Relaxed structures: HfPtS4

Biaxial strain was applied to HfPtS4 in the (100) plane. Positive strain is tensile. Indices refer to the conventional cell of the ordered crystal (P2/m). On the hexagonal axes of the simpler crystal in which Hf and Pt aren't told apart, (100) is of the type {0001}. The atoms and the rest of the lattice relaxed, so that the only stress is the imposed one.

HfPtS4 (P2/m), -1% biaxial strain in the (100) plane, relaxed in PBE+D3(BJ) (GPAW):
{"group": "P2/m", "cell": {"a": 5.671, "b": 3.56, "c": 5.824, "beta": 92.27}, "sites": [["Hf", "1a", 0, 0, 0], ["Pt", "1f", 0, 0.5, 0.5], ["S", "2m", 0.249, 0, 0.6498], ["S", "2n", 0.2659, 0.5, 0.1805]]}

HfPtS4 (P2/m), +1% biaxial strain in the (100) plane, relaxed in PBE+D3(BJ) (GPAW):
{"group": "P2/m", "cell": {"a": 5.572, "b": 3.632, "c": 5.942, "beta": 92.16}, "sites": [["Hf", "1a", 0, 0, 0], ["Pt", "1f", 0, 0.5, 0.5], ["S", "2m", 0.2463, 0, 0.6492], ["S", "2n", 0.2641, 0.5, 0.1808]]}

HfPtS4 (P2/m), +2% biaxial strain in the (100) plane, relaxed in PBE+D3(BJ) (GPAW):
{"group": "P2/m", "cell": {"a": 5.521, "b": 3.668, "c": 6.001, "beta": 92.1}, "sites": [["Hf", "1a", 0, 0, 0], ["Pt", "1f", 0, 0.5, 0.5], ["S", "2m", 0.2449, 0, 0.649], ["S", "2n", 0.2633, 0.5, 0.181]]}

HfPtS4 (P2/m), +2% biaxial strain in the (100) plane, other dimensions held, relaxed in PBE+D3(BJ) (GPAW):
{"group": "P2/m", "cell": {"a": 5.622, "b": 3.668, "c": 6.001, "beta": 92.27}, "sites": [["Hf", "1a", 0, 0, 0], ["Pt", "1f", 0, 0.5, 0.5], ["S", "2m", 0.2413, 0, 0.6494], ["S", "2n", 0.2588, 0.5, 0.1819]]}
